ZnCd3Hg2Se4Te2 (Cm)

ZnCd3Hg2Se4Te2 was built from Cd2HgSe2Te (P3m1; itself made from CdSe by substitution) by replacing 25% of the Cd by Zn in an ordered pattern.

How was it computed?
Our DFT code relaxed the cell in r2SCAN, with our DFT code's soft PAW datasets, plane waves to 500 eV, Gaussian smearing of 0.02 eV. A copy was also relaxed with the hybrid HSE06 (our DFT code).

Computing times, on virtual CPUs of a shared AMD EPYC server
Method | k-points | One run
r2SCAN (our DFT code) | 6×6×6 | 4.8 min on 4 CPUs
r2SCAN+rVV10 (our DFT code) | 6×6×6 | 1.7 min on 4 CPUs
HSE06 (our DFT code) | 4×4×4 | 3.6 min on 8 CPUs
M06 (VASP) | 3×3×3 | not given
One run is the wall time to compute the 12-atom cell from scratch, at fixed geometry with those k-points, plus any analysis of its bands, orbitals and charges, which differs between methods. Semilocal runs correct the energies, forces and stresses of HSE06 (our DFT code) for a coarse k-mesh, and a single run's time leaves them out.

Spin-orbit coupling is left out of the properties listed below, though the crystal holds Hg and Te. The HSE06 k-mesh is coarse, which can put its gap about 0.1 eV off.

Where are the atoms?
{"space_group": "Cm (No. 8)", "abc_angstrom": [22.84, 4.383, 7.612], "angles": [90, 109.41, 90], "sites": [["Se", "2a", 0.5399, 0, 0.1911], ["Se", "2a", 0.0423, 0, 0.7253], ["Se", "2a", 0.2026, 0, 0.5378], ["Se", "2a", 0.7051, 0, 0.0383], ["Zn", "2a", 0.0078, 0, 0.0063], ["Cd", "2a", 0.5075, 0, 0.5067], ["Cd", "2a", 0.6642, 0, 0.3284], ["Cd", "2a", 0.1656, 0, 0.836], ["Te", "2a", 0.3767, 0, 0.3789], ["Te", "2a", 0.8838, 0, 0.8813], ["Hg", "2a", 0.3261, 0, 0.6649], ["Hg", "2a", 0.8285, 0, 0.1549]]}

What does the calculation predict?
Method | Band gap (eV) | Formation energy (eV/atom) | Volume per atom (Å³) | Harmonic-mean electron mass (m_e)
r2SCAN | 0.00 | −0.530 | 29.95 | n/a
HSE06 | 0.36 | −0.570 | 30.08 | 0.057

It has no band gap in r2SCAN. M06 typically makes a semiconductor's gap 0.5 eV too wide. The hybrid M06 in the program VASP disagrees on the band gap, giving 0.61 eV.

What is known of its stability?
At 0 K, r2SCAN finds no imaginary vibration at the zone centre, though PBEsol in our DFT code finds a vibration that is very soft or unstable. Its r2SCAN energy of mixing from Cd2HgSe2Te and Zn2HgSe2Te in the P3m1 structure is +7 meV/atom.